Computed properties of Cu3SbTe2S2 (Cmm2)

This crystal was built from Cu3AsS4 (P-43m) by replacing As by Sb, then replacing 50% of the S by Te in an ordered pattern.

Our DFT code relaxed the cell in r2SCAN, with our DFT code's soft PAW datasets, plane waves to 500 eV, Gaussian smearing of 0.1 eV. A copy was also relaxed with the hybrid HSE06 (our DFT code) and PBEsol (our DFT code).

Computing times, on virtual CPUs of a shared AMD EPYC server
Method | k-points | One run
r2SCAN (our DFT code) | 7×7×7 | 3 min on 1 CPU
r2SCAN (VASP) | 7×7×7 | not given
PBEsol (our DFT code) | 7×7×7 | 1.7 min on 1 CPU
r2SCAN+D4 (our DFT code) | 7×7×7 | 86 s on 1 CPU
HSE06 (our DFT code) | 6×6×6 | 94 s on 8 CPUs
HISS (our DFT code) | 6×6×6 | 1.8 min on 6 CPUs
One run is the wall time to compute the 8-atom cell from scratch, at fixed geometry with those k-points, plus any analysis of its bands, orbitals and charges, which differs between methods.

The formation energy's elemental references include the S8 molecule. HSE06 tends to make a metal's bands too wide and its moments too large, so a GGA is often nearer to measurement. The density of states is a broadened average over interpolated bands, and can be 20% or more from the value at the Fermi level itself.

Formation energy (eV/atom): r2SCAN gives −0.162, HSE06 gives −0.189, PBEsol gives −0.100
Volume per atom (Å³): r2SCAN gives 23.50, HSE06 gives 23.60, PBEsol gives 22.89
Bulk modulus (GPa): PBEsol gives 67
Density of states within 0.4 eV of E_F (states/eV per atom): r2SCAN gives 0.46, HSE06 gives 0.19, PBEsol gives 0.51
Shear modulus (GPa): PBEsol gives 11
Debye temperature from elasticity (K): PBEsol gives 162

It has no band gap in r2SCAN, and the states at the Fermi level are mainly Te p and Cu d. It has none in HSE06 or HISS either.

At 0 K, r2SCAN finds no imaginary vibration at the zone centre, though the machine-learned potential SevenNet-0 finds almost no stiffness against one strain. Its r2SCAN energy of mixing from Cu3SbS4 and Cu3SbTe4 in the P-43m structure is +46 meV/atom.

data_Cu3SbTe2S2
_symmetry_space_group_name_H-M 'Cmm2'
_symmetry_Int_Tables_number 35
_cell_length_a 8.034
_cell_length_b 8.111
_cell_length_c 5.77
_cell_angle_alpha 90
_cell_angle_beta 90
_cell_angle_gamma 90
loop_
_atom_site_label
_atom_site_fract_x
_atom_site_fract_y
_atom_site_fract_z
S1 0.2678 0 0.2708
Te1 0 0.2712 0.7345
Cu1 0.25 0.25 0.4572
Cu2 0 0.5 0.0453
Sb1 0 0 0.0297